ZrHfTaN3 (P-3m1)

ZrHfTaN3 was modelled from ZrTiNbN3 (P3m1; itself made from TiN by substitution) by replacing Nb by Ta, then rearranging the Ti and Ta atoms into a pattern of space group P-3m1, then replacing Ti by Hf.

Method
The geometry is from PBEsol (VASP, 520 eV cutoff) under symmetry constraints. Values from the machine-learned potential PET-OMAD-S follow a separate relaxation.

Computing times, on virtual CPUs of a shared server
Method | k-points | One run
PBEsol (VASP) | 12×12×2 | 2.7 min on 2 CPUs
r2SCAN (VASP) | 12×12×2 | 4.7 min on 4 CPUs
PET-OMAD-S | n/a | under 1 s on 1 CPU
One run is the wall time to compute the 12-atom cell from scratch, at fixed geometry with those k-points, plus any analysis of its bands, orbitals and charges, which differs between methods.

The density of states is a broadened average over interpolated bands, and can be 20% or more from the value at the Fermi level itself.

Structure
The crystal is trigonal (P-3m1). Its primitive cell in POSCAR format:
ZrHfTaN3
1.0
1.5804 -2.7374 0
-3.1609 0 0
0 0 -15.4933
N Hf Ta Zr
6 2 2 2
Direct
0.3333 0.6667 0.0867
0.3333 0.6667 0.5894
0 0 0.2464
0 0 0.7536
0.6667 0.3333 0.4106
0.6667 0.3333 0.9133
0.3333 0.6667 0.3297
0.6667 0.3333 0.6703
0.3333 0.6667 0.8347
0.6667 0.3333 0.1653
0 0 0.5
0 0 0

Stability
At 0 K, PET-OMAD-S finds it unstable, with imaginary vibration in a supercell of 48 atoms (down to 161i cm⁻¹).

Properties
Formation energy (eV/atom): PBEsol gives −1.694, PET-OMAD-S gives −1.684
Volume per atom (Å³): PBEsol gives 11.17, PET-OMAD-S gives 11.17
Bulk modulus (GPa): PET-OMAD-S gives 260
Density of states within 0.4 eV of E_F (states/eV per atom): PBEsol gives 0.34

It has no band gap in PBEsol, and the states at the Fermi level are mainly Ta d and Zr d.